Crystal record: Co4HfTiGe4 (Cmmm)

This crystal was modelled from Co4HfZrSi4 (Cmmm; itself made from Co2ZrSi2 by substitution) by replacing Si by Ge, then replacing Zr by Ti.

VASP relaxed the cell in PBEsol, with PBE PAW potentials (Ti_sv, Co, Ge_d, Hf_pv), a 500 eV cutoff, Gaussian smearing of 0.1 eV. A copy was also relaxed with the machine-learned potential MACE-MPA-0, r2SCAN (GPAW) and PBE (GPAW).

Computing times, on virtual CPUs of a shared server
Method | k-points | One run
PBEsol (VASP) | 7×7×6 | not given
PBE (GPAW) | 7×7×6 | 2.8 min on 8 CPUs
r2SCAN (GPAW) | 7×7×6 | 6 min on 8 CPUs
MACE-MPA-0 | n/a | under 1 s on 1 CPU
One run is the wall time to compute the 10-atom cell from scratch, at fixed geometry with those k-points, plus any analysis of its bands, orbitals and charges, which differs between methods.

The density of states is a broadened average over interpolated bands, and can be 20% or more from the value at the Fermi level itself. The properties listed below are for a state with no moment on Co.

The crystal is orthorhombic (Cmmm). Its primitive cell in POSCAR format:
Co4HfTiGe4
1.0
-3.0955 -4.6967 0
5.6245 0.0762 0
0 0 5.2669
Ge Co Ti Hf
4 4 1 1
Direct
0.3802 0.6198 0
0.6198 0.3802 0
0.8804 0.1196 0.5
0.1196 0.8804 0.5
0.5 0 0.7494
0 0.5 0.7494
0 0.5 0.2506
0.5 0 0.2506
0.5 0.5 0.5
0 0 0

At 0 K, local-orbital PBE in the program CP2K finds no imaginary vibration at the zone centre.

Property | Method and value
Formation energy (eV/atom) | PBEsol gives −0.422, MACE-MPA-0 gives −0.368, PBE gives −0.335
Volume per atom (Å³) | PBEsol gives 13.79, MACE-MPA-0 gives 14.36, r2SCAN gives 14.02, PBE gives 14.40
Bulk modulus (GPa) | MACE-MPA-0 gives 176
Density of states at E_F (states/eV per atom) | PBEsol gives 0.65, r2SCAN gives 0.57, PBE gives 0.68
Shear modulus (GPa) | MACE-MPA-0 gives 61
Debye temperature from elasticity (K) | MACE-MPA-0 gives 365

It has no band gap in PBEsol, and the states at the Fermi level are mainly Co d and Ti d.